Relaxed structures: Sn3Si5

A uniaxial stress strained Sn3Si5 along [111]. Positive strain is tensile. The atoms and the rest of the lattice relaxed, so that the only stress is the imposed one.

Sn3Si5 (P-43m), -2.4% uniaxial strain along [111], relaxed in PBEsol (VASP):
{"group": "R3m", "cell": {"a": 8.313, "c": 9.887}, "sites": [["Si", "3a", 0, 0, 0.2395], ["Si", "3a", 0, 0, 0], ["Si", "9b", 0.1758, 0.3515, 0.5889], ["Sn", "9b", 0.1671, 0.3342, 0.3313]]}

Sn3Si5 (P-43m), -1.2% uniaxial strain along [111], relaxed in PBEsol (VASP):
{"group": "R3m", "cell": {"a": 8.292, "c": 10.009}, "sites": [["Si", "3a", 0, 0, 0], ["Si", "3a", 0, 0, 0.2382], ["Si", "9b", 0.1756, 0.3511, 0.5883], ["Sn", "9b", 0.1669, 0.3338, 0.3323]]}

Sn3Si5 (P-43m), +1.2% uniaxial strain along [111], relaxed in PBEsol (VASP):
{"group": "R3m", "cell": {"a": 8.252, "c": 10.252}, "sites": [["Si", "3a", 0, 0, 0.2358], ["Si", "3a", 0, 0, 0], ["Si", "9b", 0.1752, 0.3504, 0.5872], ["Sn", "9b", 0.0004, 0.5002, 0.0009]]}

Sn3Si5 (P-43m), +2.4% uniaxial strain along [111], relaxed in PBEsol (VASP):
{"group": "R3m", "cell": {"a": 8.234, "c": 10.373}, "sites": [["Si", "3a", 0, 0, 0.2348], ["Si", "3a", 0, 0, 0.9998], ["Si", "9b", 0.175, 0.35, 0.5867], ["Sn", "9b", 0.0009, 0.5004, 0.0018]]}

Sn3Si5 (P-43m), +2.4% uniaxial strain along [111], relaxed in r2SCAN (VASP):
{"group": "R3m", "cell": {"a": 8.261, "c": 10.401}, "sites": [["Si", "3a", 0, 0, 0.4999], ["Si", "3a", 0, 0, 0.7351], ["Si", "9b", 0.175, 0.35, 0.0868], ["Sn", "9b", 0.0007, 0.5004, 0.5016]]}

Sn3Si5 (P-43m), +2.4% uniaxial strain along [111], other dimensions held, relaxed in PBEsol (VASP):
{"group": "R3m", "cell": {"a": 8.271, "c": 10.373}, "sites": [["Si", "3a", 0, 0, 0.2352], ["Si", "3a", 0, 0, 0.9999], ["Si", "9b", 0.175, 0.35, 0.5869], ["Sn", "9b", 0.0007, 0.5004, 0.0015]]}
